Crystal record: Ca3AlN (Pm-3m)

Ca3AlN was built from Ca3GaN (Pm-3m) by replacing Ga by Al.

Method
Structure relaxed by r2SCAN in our DFT code. Relaxed separately: the hybrid HSE06 (our DFT code).

Computing times, on virtual CPUs of a shared AMD EPYC server
Method | k-points | One run
r2SCAN (our DFT code) | 8×8×8 | 22 s on 1 CPU
r2SCAN+D3(BJ) (VASP) | 8×8×8 | not given
HSE06 (our DFT code) | 7×7×7 | 30 s on 4 CPUs
One run is the wall time to compute the 5-atom cell from scratch, at fixed geometry with those k-points, plus any analysis of its bands, orbitals and charges, which differs between methods.

The plasma energy is the unscreened one, from the bands' slopes on the Fermi surface, which was sampled on a fine grid of its own, and not on the k-mesh. It is not the plasmon's energy, which is shifted by transitions between bands. Among metals that have been measured, Drude fits to optical data mostly come within 10% of such values for simple and noble metals. They are up to about 40% lower for transition metals and their compounds, and lower still for strongly correlated ones. The resistivity is only the part that phonons cause in a perfect, ordered crystal, by the Boltzmann equation with harmonic phonons and no thermal expansion. In tests, half of 74 compounds measured 1.1 to 2 times r2SCAN's value, or 1.2 to 2.1 times PBEsol's, in part from their defects. A quarter measured more, carbides often several times as much, and a few about a third less than was computed. HSE06 tends to make a metal's bands too wide and its moments too large, so a GGA is often nearer to measurement.

Structure
data_Ca3AlN
_symmetry_space_group_name_H-M 'Pm-3m'
_symmetry_Int_Tables_number 221
_cell_length_a 4.894
_cell_length_b 4.894
_cell_length_c 4.894
_cell_angle_alpha 90
_cell_angle_beta 90
_cell_angle_gamma 90
loop_
_atom_site_label
_atom_site_fract_x
_atom_site_fract_y
_atom_site_fract_z
N1 0.5 0.5 0.5
Ca1 0 0.5 0.5
Al1 0 0 0

Properties
Formation energy (eV/atom): r2SCAN gives −0.594, HSE06 gives −0.451
Volume per atom (Å³): r2SCAN gives 23.44, HSE06 gives 23.56
Resistivity from phonons at 300 K (mean over directions), in μΩ cm: r2SCAN gives 27.6
Drude plasma energy (mean over directions), in eV: r2SCAN gives 3.73

It has no band gap in r2SCAN, and the states at the Fermi level are mainly Al p. It has none in HSE06 either.

Stability
At 0 K, r2SCAN finds no imaginary vibration in a supercell of 135 atoms.